Relaxed structures: WMoSi4

Biaxial strain was applied to WMoSi4 in the (001) plane. Positive strain is tensile. Indices refer to the conventional cell of the ordered crystal (P2). On the hexagonal axes of the simpler crystal in which Mo and W aren't told apart, (001) is of the type {0001}. The atoms and the rest of the lattice relaxed, so that the only stress is the imposed one.

WMoSi4 (P2), -3% biaxial strain in the (001) plane, relaxed in PBEsol (Quantum ESPRESSO):
{"group": "P2", "cell": {"a": 4.435, "b": 7.685, "c": 6.716, "beta": 90.01}, "sites": [["Mo", "1c", 0.5, 0.9995, 0], ["Mo", "2e", 0.2498, 0.7501, 0.6666], ["Si", "1a", 0, 0.1629, 0], ["Si", "1a", 0, 0.8356, 0], ["Si", "1c", 0.5, 0.3358, 0], ["Si", "1c", 0.5, 0.6656, 0], ["Si", "2e", 0.2469, 0.0811, 0.6672], ["Si", "2e", 0.2471, 0.9172, 0.3337], ["Si", "2e", 0.2539, 0.5832, 0.3338], ["Si", "2e", 0.2543, 0.4185, 0.667], ["W", "1a", 0, 0.5005, 0], ["W", "2e", 0.2497, 0.2499, 0.3333]]}

WMoSi4 (P2), -1.5% biaxial strain in the (001) plane, relaxed in PBEsol (Quantum ESPRESSO):
{"group": "P2", "cell": {"a": 4.503, "b": 7.804, "c": 6.648, "beta": 90.01}, "sites": [["Mo", "1c", 0.5, 0.9994, 0], ["Mo", "2e", 0.2499, 0.7501, 0.6665], ["Si", "1a", 0, 0.1626, 0], ["Si", "1a", 0, 0.8354, 0], ["Si", "1c", 0.5, 0.3363, 0], ["Si", "1c", 0.5, 0.6656, 0], ["Si", "2e", 0.2468, 0.081, 0.6672], ["Si", "2e", 0.247, 0.9174, 0.3337], ["Si", "2e", 0.2542, 0.5831, 0.3339], ["Si", "2e", 0.2546, 0.4185, 0.667], ["W", "1a", 0, 0.5007, 0], ["W", "2e", 0.2497, 0.2499, 0.3332]]}

WMoSi4 (P2), +1.5% biaxial strain in the (001) plane, relaxed in PBEsol (Quantum ESPRESSO):
{"group": "P2", "cell": {"a": 4.64, "b": 8.042, "c": 6.524, "beta": 90.01}, "sites": [["Mo", "1c", 0.5, 0.999, 0], ["Mo", "2e", 0.25, 0.7501, 0.6663], ["Si", "1a", 0, 0.1619, 0], ["Si", "1a", 0, 0.8351, 0], ["Si", "1c", 0.5, 0.3373, 0], ["Si", "1c", 0.5, 0.6657, 0], ["Si", "2e", 0.2465, 0.9177, 0.3336], ["Si", "2e", 0.2466, 0.081, 0.6673], ["Si", "2e", 0.2549, 0.5829, 0.334], ["Si", "2e", 0.2549, 0.4184, 0.667], ["W", "1a", 0, 0.501, 0], ["W", "2e", 0.2498, 0.2499, 0.3329]]}

WMoSi4 (P2), +3% biaxial strain in the (001) plane, relaxed in PBEsol (Quantum ESPRESSO):
{"group": "P2", "cell": {"a": 4.709, "b": 8.16, "c": 6.468, "beta": 90.01}, "sites": [["Mo", "1c", 0.5, 0.9988, 0], ["Mo", "2e", 0.25, 0.7502, 0.6662], ["Si", "1a", 0, 0.1615, 0], ["Si", "1a", 0, 0.8349, 0], ["Si", "1c", 0.5, 0.3378, 0], ["Si", "1c", 0.5, 0.6657, 0], ["Si", "2e", 0.2462, 0.9179, 0.3336], ["Si", "2e", 0.2465, 0.0809, 0.6673], ["Si", "2e", 0.2551, 0.4184, 0.6669], ["Si", "2e", 0.2553, 0.5828, 0.334], ["W", "1a", 0, 0.5012, 0], ["W", "2e", 0.2499, 0.2498, 0.3328]]}

WMoSi4 (P2), +3% biaxial strain in the (001) plane, other dimensions held, relaxed in PBEsol (Quantum ESPRESSO):
{"group": "P2", "cell": {"a": 4.709, "b": 8.16, "c": 6.585, "beta": 90.01}, "sites": [["Mo", "1c", 0.5, 0.9988, 0], ["Mo", "2e", 0.25, 0.7501, 0.6662], ["Si", "1a", 0, 0.1619, 0], ["Si", "1a", 0, 0.8346, 0], ["Si", "1c", 0.5, 0.3374, 0], ["Si", "1c", 0.5, 0.666, 0], ["Si", "2e", 0.2466, 0.9178, 0.3336], ["Si", "2e", 0.247, 0.0812, 0.6672], ["Si", "2e", 0.2546, 0.4182, 0.667], ["Si", "2e", 0.2547, 0.5829, 0.3339], ["W", "1a", 0, 0.5012, 0], ["W", "2e", 0.2499, 0.2499, 0.3327]]}
